Relaxed structures: Pt5InP

In Pt5InP, one In atom in 4 was replaced by Zn, Ag or Cd. All runs used one cell of 28 atoms, in which the atoms and the lattice relaxed.

Zn substituting for In in Pt5InP (P4/mmm), 1 in 4, relaxed in PBEsol (VASP):
{"group": "I4/mmm", "cell": {"a": 7.856, "c": 13.924}, "sites": [["In", "2b", 0, 0, 0.5], ["In", "4c", 0, 0.5, 0], ["P", "8f", 0.25, 0.25, 0.25], ["Pt", "8h", 0.2451, 0.2451, 0], ["Pt", "16n", 0, 0.2473, 0.1475], ["Pt", "16n", 0, 0.2506, 0.352], ["Zn", "2a", 0, 0, 0]]}

Ag substituting for In in Pt5InP (P4/mmm), 1 in 4, relaxed in PBEsol (VASP):
{"group": "I4/mmm", "cell": {"a": 7.854, "c": 14.035}, "sites": [["Ag", "2a", 0, 0, 0], ["In", "2b", 0, 0, 0.5], ["In", "4c", 0, 0.5, 0], ["P", "8f", 0.25, 0.25, 0.25], ["Pt", "8h", 0.2497, 0.2497, 0.5], ["Pt", "16n", 0, 0.249, 0.1486], ["Pt", "16n", 0, 0.2506, 0.351]]}

Cd substituting for In in Pt5InP (P4/mmm), 1 in 4, relaxed in PBEsol (VASP):
{"group": "I4/mmm", "cell": {"a": 7.879, "c": 13.994}, "sites": [["Cd", "2b", 0, 0, 0.5], ["In", "2a", 0, 0, 0], ["In", "4c", 0, 0.5, 0], ["P", "8f", 0.25, 0.25, 0.25], ["Pt", "8h", 0.2489, 0.2489, 0], ["Pt", "16n", 0, 0.2501, 0.1487], ["Pt", "16n", 0, 0.2501, 0.3513]]}
